Relaxed structures: NbRu

In NbRu, every Nb atom was replaced by Mo, Ta or W. Each began in the structure of NbRu, and the atoms and the lattice relaxed within its symmetry.

NbRu (P4/mmm), unstable to distortion according to a learned potential, relaxed in PBEsol (VASP):
{"group": "P4/mmm", "cell": {"a": 3.031, "c": 3.39}, "sites": [["Nb", "1a", 0, 0, 0], ["Ru", "1d", 0.5, 0.5, 0.5]]}

WRu (P4/mmm), relaxed in PBE (Quantum ESPRESSO):
{"group": "P4/mmm", "cell": {"a": 2.791, "c": 3.851}, "sites": [["Ru", "1d", 0.5, 0.5, 0.5], ["W", "1a", 0, 0, 0]]}

WRu (P4/mmm), relaxed in PBEsol (VASP):
{"group": "P4/mmm", "cell": {"a": 2.753, "c": 3.807}, "sites": [["Ru", "1d", 0.5, 0.5, 0.5], ["W", "1a", 0, 0, 0]]}

MoRu (P4/mmm), held on the lattice of NbRu, relaxed in PBE (Quantum ESPRESSO):
{"group": "P4/mmm", "cell": {"a": 3.059, "c": 3.42}, "sites": [["Mo", "1a", 0, 0, 0], ["Ru", "1d", 0.5, 0.5, 0.5]]}
